Relaxed structures: In3BN4

In In3BN4, every In atom was replaced by Al or As. Each began in the structure of In3BN4, and the atoms and the lattice relaxed within its symmetry.

In3BN4 (P-43m), relaxed in SOGGA (VASP):
{"group": "P-43m", "cell": {"a": 4.619}, "sites": [["B", "1a", 0, 0, 0], ["In", "3c", 0, 0.5, 0.5], ["N", "4e", 0.2034, 0.2034, 0.2034]]}

In3BN4 (P-43m), relaxed in PBEsol+SOC (VASP):
{"group": "P-43m", "cell": {"a": 4.629}, "sites": [["B", "1a", 0, 0, 0], ["In", "3c", 0, 0.5, 0.5], ["N", "4e", 0.2035, 0.2035, 0.2035]]}

In3BN4 (P-43m), relaxed in LAK (VASP):
{"group": "P-43m", "cell": {"a": 4.694}, "sites": [["B", "1a", 0, 0, 0], ["In", "3c", 0, 0.5, 0.5], ["N", "4e", 0.2042, 0.2042, 0.2042]]}

In3BN4 (P-43m), relaxed in rev-vdW-DF2 (CP2K):
{"group": "P-43m", "cell": {"a": 4.686}, "sites": [["B", "1a", 0, 0, 0], ["In", "3c", 0, 0.5, 0.5], ["N", "4e", 0.2028, 0.2028, 0.2028]]}

Al3BN4 (P-43m), relaxed in r2SCAN (our DFT code):
{"group": "P-43m", "cell": {"a": 4.192}, "sites": [["Al", "3c", 0, 0.5, 0.5], ["B", "1a", 0, 0, 0], ["N", "4e", 0.2284, 0.2284, 0.2284]]}

Al3BN4 (P-43m), relaxed in SOGGA (VASP):
{"group": "P-43m", "cell": {"a": 4.19}, "sites": [["Al", "3c", 0, 0.5, 0.5], ["B", "1a", 0, 0, 0], ["N", "4e", 0.2266, 0.2266, 0.2266]]}

Al3BN4 (P-43m), relaxed in PBEsol+SOC (VASP):
{"group": "P-43m", "cell": {"a": 4.196}, "sites": [["Al", "3c", 0, 0.5, 0.5], ["B", "1a", 0, 0, 0], ["N", "4e", 0.227, 0.227, 0.227]]}

Al3BN4 (P-43m), relaxed in LAK (VASP):
{"group": "P-43m", "cell": {"a": 4.204}, "sites": [["Al", "3c", 0, 0.5, 0.5], ["B", "1a", 0, 0, 0], ["N", "4e", 0.2293, 0.2293, 0.2293]]}

Al3BN4 (P-43m), relaxed in HSE06 (our DFT code):
{"group": "P-43m", "cell": {"a": 4.184}, "sites": [["Al", "3c", 0, 0.5, 0.5], ["B", "1a", 0, 0, 0], ["N", "4e", 0.2277, 0.2277, 0.2277]]}

Al3BN4 (P-43m), relaxed in rev-vdW-DF2 (CP2K):
{"group": "P-43m", "cell": {"a": 4.215}, "sites": [["Al", "3c", 0, 0.5, 0.5], ["B", "1a", 0, 0, 0], ["N", "4e", 0.2282, 0.2282, 0.2282]]}

As3BN4 (P-43m), unstable to distortion according to a learned potential, relaxed in PBEsol (our DFT code):
{"group": "P-43m", "cell": {"a": 4.537}, "sites": [["As", "3c", 0, 0.5, 0.5], ["B", "1a", 0, 0, 0], ["N", "4e", 0.195, 0.195, 0.195]]}

As3BN4 (P-43m), unstable to distortion according to a learned potential, relaxed in SOGGA (VASP):
{"group": "P-43m", "cell": {"a": 4.52}, "sites": [["As", "3c", 0, 0.5, 0.5], ["B", "1a", 0, 0, 0], ["N", "4e", 0.1952, 0.1952, 0.1952]]}

As3BN4 (P-43m), unstable to distortion according to a learned potential, relaxed in PBEsol+SOC (VASP):
{"group": "P-43m", "cell": {"a": 4.539}, "sites": [["As", "3c", 0, 0.5, 0.5], ["B", "1a", 0, 0, 0], ["N", "4e", 0.1949, 0.1949, 0.1949]]}

As3BN4 (P-43m), unstable to distortion according to a learned potential, relaxed in LAK (VASP):
{"group": "P-43m", "cell": {"a": 4.619}, "sites": [["As", "3c", 0, 0.5, 0.5], ["B", "1a", 0, 0, 0], ["N", "4e", 0.1943, 0.1943, 0.1943]]}

As3BN4 (P-43m), unstable to distortion according to a learned potential, relaxed in HSE06 (our DFT code):
{"group": "P-43m", "cell": {"a": 4.529}, "sites": [["As", "3c", 0, 0.5, 0.5], ["B", "1a", 0, 0, 0], ["N", "4e", 0.1956, 0.1956, 0.1956]]}

As3BN4 (P-43m), unstable to distortion according to a learned potential, relaxed in rev-vdW-DF2 (CP2K):
{"group": "P-43m", "cell": {"a": 4.615}, "sites": [["As", "3c", 0, 0.5, 0.5], ["B", "1a", 0, 0, 0], ["N", "4e", 0.1933, 0.1933, 0.1933]]}

As3BN4 (P-43m), held on the lattice of In3BN4, relaxed in r2SCAN (our DFT code):
{"group": "P-43m", "cell": {"a": 4.641}, "sites": [["As", "3c", 0, 0.5, 0.5], ["B", "1a", 0, 0, 0], ["N", "4e", 0.1941, 0.1941, 0.1941]]}

As3BN4 (P-43m), held on the lattice of In3BN4, relaxed in PBEsol (our DFT code):
{"group": "P-43m", "cell": {"a": 4.628}, "sites": [["As", "3c", 0, 0.5, 0.5], ["B", "1a", 0, 0, 0], ["N", "4e", 0.1943, 0.1943, 0.1943]]}

As3BN4 (P-43m), held on the lattice of In3BN4, relaxed in SOGGA (VASP):
{"group": "P-43m", "cell": {"a": 4.619}, "sites": [["As", "3c", 0, 0.5, 0.5], ["B", "1a", 0, 0, 0], ["N", "4e", 0.1945, 0.1945, 0.1945]]}

As3BN4 (P-43m), held on the lattice of In3BN4, relaxed in PBEsol+SOC (VASP):
{"group": "P-43m", "cell": {"a": 4.629}, "sites": [["As", "3c", 0, 0.5, 0.5], ["B", "1a", 0, 0, 0], ["N", "4e", 0.1943, 0.1943, 0.1943]]}

As3BN4 (P-43m), held on the lattice of In3BN4, relaxed in LAK (VASP):
{"group": "P-43m", "cell": {"a": 4.694}, "sites": [["As", "3c", 0, 0.5, 0.5], ["B", "1a", 0, 0, 0], ["N", "4e", 0.194, 0.194, 0.194]]}

As3BN4 (P-43m), held on the lattice of In3BN4, relaxed in HSE06 (our DFT code):
{"group": "P-43m", "cell": {"a": 4.625}, "sites": [["As", "3c", 0, 0.5, 0.5], ["B", "1a", 0, 0, 0], ["N", "4e", 0.1952, 0.1952, 0.1952]]}

As3BN4 (P-43m), held on the lattice of In3BN4, relaxed in rev-vdW-DF2 (CP2K):
{"group": "P-43m", "cell": {"a": 4.686}, "sites": [["As", "3c", 0, 0.5, 0.5], ["B", "1a", 0, 0, 0], ["N", "4e", 0.1928, 0.1928, 0.1928]]}
